Monoclinic Ge4S5Te3 from first principles

Ge4S5Te3 was built from Hf4S5Te3 (Pm; itself made from HfS2 by substitution) by replacing Hf by Ge.

How was it computed?
Structure relaxed by PBE+D3(BJ) in the program VASP.

Computing times, on virtual CPUs of a shared server
Method | k-points | One run
PBE+D3(BJ) (VASP) | 5×8×3 | 3 min on 6 CPUs
One run is the wall time to compute the 12-atom cell from scratch, at fixed geometry with those k-points, plus any analysis of its bands, orbitals and charges, which differs between methods.

The cell's proportions changed by 25% as it relaxed. The density of states is a broadened average over interpolated bands, and can be 20% or more from the value at the Fermi level itself. The formation energy's elemental references include the S8 molecule.

Where are the atoms?
The crystal is monoclinic (Pm). Its primitive cell in extended XYZ format, in Å:
12
Lattice="0 0.3072 6.7506 -3.4259 0 0 0 -11.7178 -1.1515" pbc="T T T"
S -1.713 -1.184 2.248
S 0 -10.139 -0.074
S -1.713 -4.28 4.095
S -1.713 -9.837 3.14
S 0 -7.125 4.95
Te 0 -3.982 0.684
Te -1.713 -7.78 1.699
Te 0 -1.423 5.495
Ge -1.713 -11.63 -0.881
Ge -1.713 -5.792 5.986
Ge 0 -11.386 2.026
Ge 0 -5.624 3.074

What does the calculation predict?
Formation energy (eV/atom): PBE+D3(BJ) gives −0.182
Volume per atom (Å³): PBE+D3(BJ) gives 22.48
Density of states within 0.4 eV of E_F (states/eV per atom): PBE+D3(BJ) gives 0.34

It has no band gap in PBE+D3(BJ), and the states at the Fermi level are mainly Te p and S p.